Relaxed structures: Mg2Rh

One point defect at a time was put into Mg2Rh: Mg vacancy; Rh vacancy. The perfect cell has 27 atoms. Its lattice was held, and the atoms relaxed.

Mg2Rh (I4/mmm), relaxed in r2SCAN (VASP):
{"group": "I4/mmm", "cell": {"a": 3.176, "c": 10.006}, "sites": [["Mg", "4e", 0, 0, 0.3565], ["Rh", "2a", 0, 0, 0]]}

Mg2Rh (I4/mmm), relaxed in PBEsol (VASP):
{"group": "I4/mmm", "cell": {"a": 3.164, "c": 10.071}, "sites": [["Mg", "4e", 0, 0, 0.3569], ["Rh", "2a", 0, 0, 0]]}

Mg2Rh (I4/mmm), relaxed in SG4 (VASP):
{"group": "I4/mmm", "cell": {"a": 3.166, "c": 10.052}, "sites": [["Mg", "4e", 0, 0, 0.3563], ["Rh", "2a", 0, 0, 0]]}

A neutral Mg vacancy in Mg2Rh (I4/mmm), 27-atom cell, relaxed in r2SCAN (VASP):
{"group": "I4mm", "cell": {"a": 9.529, "c": 10.006}, "sites": [["Mg", "2a", 0, 0, 0.7047], ["Mg", "8c", 0.1625, 0.1625, 0.1894], ["Mg", "8c", 0.1682, 0.1682, 0.4798], ["Mg", "8d", 0, 0.3297, 0.9732], ["Mg", "8d", 0, 0.3355, 0.6884], ["Rh", "2a", 0, 0, 0.3441], ["Rh", "8c", 0.1685, 0.1685, 0.8288], ["Rh", "8d", 0, 0.3315, 0.3341]]}

A neutral Mg vacancy in Mg2Rh (I4/mmm), 27-atom cell, relaxed in PBEsol (VASP):
{"group": "I4mm", "cell": {"a": 9.492, "c": 10.071}, "sites": [["Mg", "2a", 0, 0, 0.7035], ["Mg", "8c", 0.1622, 0.1622, 0.1897], ["Mg", "8c", 0.1684, 0.1684, 0.4796], ["Mg", "8d", 0, 0.3287, 0.9729], ["Mg", "8d", 0, 0.3357, 0.6887], ["Rh", "2a", 0, 0, 0.3445], ["Rh", "8c", 0.1685, 0.1685, 0.8284], ["Rh", "8d", 0, 0.3316, 0.3345]]}

A neutral Mg vacancy in Mg2Rh (I4/mmm), 27-atom cell, relaxed in SG4 (VASP):
{"group": "I4mm", "cell": {"a": 9.497, "c": 10.052}, "sites": [["Mg", "2a", 0, 0, 0.6995], ["Mg", "8c", 0.1621, 0.1621, 0.1891], ["Mg", "8c", 0.1688, 0.1688, 0.4799], ["Mg", "8d", 0, 0.3293, 0.9739], ["Mg", "8d", 0, 0.3355, 0.6883], ["Rh", "2a", 0, 0, 0.3454], ["Rh", "8c", 0.1675, 0.1675, 0.8289], ["Rh", "8d", 0, 0.3317, 0.3344]]}

A neutral Rh vacancy in Mg2Rh (I4/mmm), 27-atom cell, relaxed in r2SCAN (VASP):
{"group": "I4/mmm", "cell": {"a": 9.529, "c": 10.006}, "sites": [["Mg", "4e", 0, 0, 0.3621], ["Mg", "16m", 0.1656, 0.1656, 0.1428], ["Mg", "16n", 0, 0.3321, 0.3547], ["Rh", "8h", 0.1691, 0.1691, 0.5], ["Rh", "8i", 0, 0.3336, 0]]}

A neutral Rh vacancy in Mg2Rh (I4/mmm), 27-atom cell, relaxed in PBEsol (VASP):
{"group": "I4/mmm", "cell": {"a": 9.492, "c": 10.071}, "sites": [["Mg", "4e", 0, 0, 0.3624], ["Mg", "16m", 0.1649, 0.1649, 0.142], ["Mg", "16n", 0, 0.3318, 0.3548], ["Rh", "8h", 0.1693, 0.1693, 0.5], ["Rh", "8i", 0, 0.3346, 0]]}

A neutral Rh vacancy in Mg2Rh (I4/mmm), 27-atom cell, relaxed in SG4 (VASP):
{"group": "I4/mmm", "cell": {"a": 9.497, "c": 10.052}, "sites": [["Mg", "4e", 0, 0, 0.3621], ["Mg", "16m", 0.1648, 0.1648, 0.1423], ["Mg", "16n", 0, 0.3316, 0.354], ["Rh", "8h", 0.1693, 0.1693, 0.5], ["Rh", "8i", 0, 0.3354, 0]]}
